Relaxed structures: AuCuSnBi

Films of AuCuSnBi with (11-20) faces were cut to different thicknesses. Each has the bulk's composition, and bare surfaces. The in-plane lattice was held at the bulk's, and all atoms relaxed.

AuCuSnBi (P3m1), relaxed in PBEsol (GPAW):
{"group": "P3m1", "cell": {"a": 4.359, "c": 5.295}, "sites": [["Au", "1a", 0, 0, 0.491], ["Bi", "1c", "2/3", "1/3", 0.7732], ["Cu", "1a", 0, 0, 0.0014], ["Sn", "1b", "1/3", "2/3", 0.2345]]}

The (11-20) surface of AuCuSnBi (P3m1), 4.4 Å film, relaxed in r2SCAN (VASP):
8
Lattice="5.337 0 0 0 7.5973 0 0 0 15.1816" pbc="T T F"
Bi 1.111 6.053 6.222
Sn 4.182 1.581 6.55
Cu 0.05 3.779 7.007
Au 2.662 3.782 7.051
Au 2.662 7.58 8.131
Cu 0.05 7.578 8.174
Sn 4.182 5.379 8.631
Bi 1.111 2.254 8.959

The (11-20) surface of AuCuSnBi (P3m1), 4.4 Å film, relaxed in PBEsol (GPAW):
8
Lattice="5.2948 0 0 0 7.5495 0 0 0 15.1816" pbc="T T F"
Bi 1.108 6.067 6.265
Sn 4.156 1.524 6.571
Cu 0.038 3.756 6.911
Au 2.641 3.752 6.977
Au 2.641 7.527 8.205
Cu 0.038 7.53 8.271
Sn 4.156 5.299 8.611
Bi 1.108 2.293 8.917
